Relaxed structures: MgZrSb2

Films of MgZrSb2 with (11-20) faces were cut to different thicknesses. Each has the bulk's composition, and bare surfaces. Indices refer to the conventional cell of the ordered crystal (R-3m). On the cubic axes of the simpler crystal in which Mg and Zr aren't told apart, (11-20) is of the type {110}. The in-plane lattice was held at the bulk's, and all atoms relaxed.

The (11-20) surface of MgZrSb2 (R-3m), 4.0 Å film, relaxed in PBEsol (VASP):
8
Lattice="7.4573 0.0019 0 -2.1889 6.6438 0 0 0 15.0149" pbc="T T F"
Sb 1.471 1.547 6.12
Sb 3.797 5.099 6.12
Mg -1.094 3.322 7.022
Zr 3.729 0.001 7.069
Zr 2.634 3.323 7.946
Mg 0 0 7.993
Sb 4.892 1.777 8.895
Sb 0.377 4.869 8.895

The (11-20) surface of MgZrSb2 (R-3m), 6.0 Å film, relaxed in PBEsol (VASP):
12
Lattice="7.4573 0.0019 0 -2.1889 6.6438 0 0 0 17.0298" pbc="T T F"
Sb 1.458 1.697 6.284
Sb 3.811 4.949 6.284
Mg -1.094 3.322 6.434
Zr 3.729 0.001 6.892
Mg 0 0 8.515
Sb 5.125 1.83 8.515
Zr 2.634 3.323 8.515
Sb 0.143 4.816 8.515
Zr 3.729 0.001 10.138
Mg -1.094 3.322 10.596
Sb 1.458 1.697 10.746
Sb 3.811 4.949 10.746

The (11-20) surface of MgZrSb2 (R-3m), 8.1 Å film, relaxed in PBEsol (VASP):
16
Lattice="7.4573 0.0019 0 -2.1889 6.6438 0 0 0 19.0447" pbc="T T F"
Sb 1.52 1.633 6.139
Sb 3.749 5.013 6.139
Mg -1.094 3.322 6.797
Zr 3.729 0.001 6.952
Mg 0 0 8.025
Zr 2.634 3.323 8.225
Sb 5.046 1.701 8.747
Sb 0.222 4.945 8.747
Sb 1.317 1.623 10.298
Sb 3.952 5.023 10.298
Zr 3.729 0.001 10.82
Mg -1.094 3.322 11.02
Zr 2.634 3.323 12.092
Mg 0 0 12.247
Sb 4.843 1.691 12.906
Sb 0.425 4.955 12.906
